YbNi2As2 (I4/mmm)

This crystal was built from YbNi2P2 (I4/mmm) by replacing P by As.

How was it computed?
We optimised the atoms and lattice with plane-wave r2SCAN in our DFT code, keeping the symmetry. We then ran the hybrid HSE06 (our DFT code) on the result. For comparison we relaxed it with PBEsol (our DFT code) and the machine-learned potential PET-OMat-S.

Computing times, on virtual CPUs of a shared AMD EPYC server
Method | k-points | One run
r2SCAN (our DFT code) | 9×9×9 | 64 s on 1 CPU
r2SCAN (VASP) | 9×9×9 | not given
PBEsol (our DFT code) | 9×9×9 | 59 s on 1 CPU
SCAN (VASP) | 9×9×9 | not given
MS-B86bl (VASP) | 9×9×9 | not given
HSE06 (our DFT code) | 9×9×9 | 2 min on 8 CPUs
HSEsol (our DFT code) | 9×9×9 | 1.9 min on 8 CPUs
PET-OMat-S | n/a | under 1 s on 1 CPU
One run is the wall time to compute the 5-atom cell from scratch, at fixed geometry with those k-points, plus any analysis of its bands, orbitals and charges, which differs between methods.

The properties listed below are for a state with no moment on Ni. HSE06 tends to make a metal's bands too wide and its moments too large, so a GGA is often nearer to measurement. The density of states is a broadened average over interpolated bands, and can be 20% or more from the value at the Fermi level itself. A review of the runs doubts the density of states from PBEsol (our DFT code) and r2SCAN (our DFT code), as the average over energy may be far from the value at the Fermi level itself, and can even change the other way.

Where are the atoms?
data_YbNi2As2
_symmetry_space_group_name_H-M 'I4/mmm'
_symmetry_Int_Tables_number 139
_cell_length_a 4.006
_cell_length_b 4.006
_cell_length_c 9.903
_cell_angle_alpha 90
_cell_angle_beta 90
_cell_angle_gamma 90
loop_
_atom_site_label
_atom_site_fract_x
_atom_site_fract_y
_atom_site_fract_z
As1 0 0 0.3707
Ni1 0 0.5 0.25
Yb1 0 0 0

What does the calculation predict?
Property | Method and value
Formation energy (eV/atom) | r2SCAN gives −0.785, PBEsol gives −0.757, PET-OMat-S gives −0.709
Volume per atom (Å³) | r2SCAN gives 15.89, PBEsol gives 15.52, PET-OMat-S gives 15.80
Bulk modulus (GPa) | PET-OMat-S gives 117
Density of states within 0.4 eV of E_F (states/eV per atom) | r2SCAN gives 2.04, HSE06 gives 0.36, PBEsol gives 2.16

It has no band gap in r2SCAN. It has none in HSE06 or HSEsol either. In VASP, r2SCAN gives a density of states within 0.4 eV of E_F of 0.54 states/eV per atom.

What is known of its stability?
At 0 K, PET-OMat-S finds a vibration that is very soft or unstable.